Ta3Ru2Al7 (Fmmm)

Ta3Ru2Al7 was built from Nb3Ni2Al7 (Fmmm; itself made from NbAl3 by substitution) by replacing Ni by Ru, then replacing Nb by Ta.

How was it computed?
Structure relaxed by r2SCAN in the program VASP. Also run on that structure: all-electron LDA (FLEUR). Relaxed separately: PBEsol (GPAW) and the machine-learned potential PET-OMat-S.

Computing times, on virtual CPUs of a shared server
Method | k-points | One run
r2SCAN (VASP) | 7×7×7 | not given
r2SCAN (GPAW) | 7×7×7 | 9.3 min on 8 CPUs
PBEsol (GPAW) | 7×7×7 | 3.2 min on 8 CPUs
LDA (FLEUR) | 7×7×7 | not given
PET-OMat-S | n/a | under 1 s on 1 CPU
One run is the wall time to compute the 12-atom cell from scratch, at fixed geometry with those k-points, plus any analysis of its bands, orbitals and charges, which differs between methods.

The density of states is a broadened average over interpolated bands, and can be 20% or more from the value at the Fermi level itself. The k-mesh alone can make changes of about 3% in the density of states, so its trend here is hardly resolved.

Where are the atoms?
The crystal is orthorhombic (Fmmm). Its primitive cell in fractional coordinates:
a, b, c = 4.933, 4.933, 8.683 Å; α, β, γ = 100°, 80°, 67.11°
Al 0.5844 0.9156 0.8312
Al 0.0844 0.4156 0.8312
Al 0 0 0
Al 0.9156 0.5844 0.1688
Al 0.4156 0.0844 0.1688
Al 0.25 0.25 0.5
Al 0.75 0.75 0.5
Ru 0.6647 0.3353 0.6706
Ru 0.3353 0.6647 0.3294
Ta 0.1658 0.8342 0.6683
Ta 0.5 0.5 0
Ta 0.8342 0.1658 0.3317

What is known of its stability?
At 0 K, PET-OMat-S finds almost no stiffness against one strain.

What does the calculation predict?
Method | Formation energy (eV/atom) | Volume per atom (Å³) | Density of states within 0.4 eV of E_F (states/eV per atom)
r2SCAN | −0.247 | 15.40 | 0.62
PBEsol | −0.190 | 15.33 | 0.66
PET-OMat-S | −0.206 | 15.70 | n/a
LDA | n/a | n/a | 0.67

It has no band gap in r2SCAN, and the states at the Fermi level are mainly Ta d and Ru d.